Hexagonal Nb2CoNi3 from first principles

The starting structure is a calculated one from the Alexandria database (agm005683646).

Method
PBEsol: plane-wave DFT (our DFT code), gave the structure
HSE06: hybrid DFT (our DFT code), at the PBEsol geometry
SevenNet-l3i5: machine-learned potential, relaxed for itself
r2SCAN: meta-GGA DFT (our DFT code), relaxed for itself

Computing times, on virtual CPUs of a shared AMD EPYC server
Method | k-points | One run
PBEsol (our DFT code) | 8×8×4 | 65 s on 1 CPU
r2SCAN (our DFT code) | 8×8×4 | 95 s on 1 CPU
MVS (VASP) | 8×8×4 | not given
HSE06 (our DFT code) | 8×8×4 | 64 s on 16 CPUs
HISS (our DFT code) | 8×8×4 | 73 s on 16 CPUs
SevenNet-l3i5 | n/a | under 1 s on 1 CPU
PBEsol+DMFT (w2dynamics) | 8×8×4 | not given
One run is the wall time to compute the 12-atom cell from scratch, at fixed geometry with those k-points, plus any analysis of its bands, orbitals and charges, which differs between methods. DMFT's k-points and times are for primitive cells, which can have fewer atoms, and one run covers its bands and all the iterations of its loop.

HSE06 tends to make a metal's bands too wide and its moments too large, so a GGA is often nearer to measurement. The density of states is a broadened average over interpolated bands, and can be 20% or more from the value at the Fermi level itself. The spins were started parallel, and another order may lie lower.

Properties
Property | Method and value
Formation energy (eV/atom) | PBEsol gives −0.204, SevenNet-l3i5 gives −0.208
Spin moment per atom (μB) | PBEsol gives 0.11, HSE06 gives 0.85, r2SCAN gives 0.49
Volume per atom (Å³) | PBEsol gives 12.46, SevenNet-l3i5 gives 12.91
Bulk modulus (GPa) | PBEsol gives 234, SevenNet-l3i5 gives 236
Density of states within 0.4 eV of E_F (states/eV per atom) | PBEsol gives 1.40, HSE06 gives 0.51, r2SCAN gives 1.23
Shear modulus (GPa) | PBEsol gives 101, SevenNet-l3i5 gives 68
Debye temperature from elasticity (K) | PBEsol gives 471, SevenNet-l3i5 gives 393
Highest phonon at Γ (cm⁻¹) | PBEsol gives 388, SevenNet-l3i5 gives 367

It has no band gap in PBEsol, and the states at the Fermi level are mainly Nb d, Ni d and Co d. It has none in HSE06 or HISS either. Dynamical mean-field theory (PBEsol+DMFT in w2dynamics; U = 7.3 eV and J = 0.88 eV on Co d; U = 3 eV and J = 0.48 eV on Nb d; U = 8.5 eV and J = 0.93 eV on Ni d) describes the paramagnet at 600 K. Such results depend on U and J. The paramagnet is a Fermi liquid. It has a mass enhancement of 1.4 and no large unscreened d moment.

Stability
At 0 K, PBEsol finds no imaginary vibration at the zone centre.

Structure
data_Nb2CoNi3
_symmetry_space_group_name_H-M 'P63/mmc'
_symmetry_Int_Tables_number 194
_cell_length_a 4.718
_cell_length_b 4.718
_cell_length_c 7.753
_cell_angle_alpha 90
_cell_angle_beta 90
_cell_angle_gamma 120
loop_
_atom_site_label
_atom_site_fract_x
_atom_site_fract_y
_atom_site_fract_z
Co1 0 0 0
Ni1 0.3355 0.1678 0.25
Nb1 0.3333 0.6667 0.0585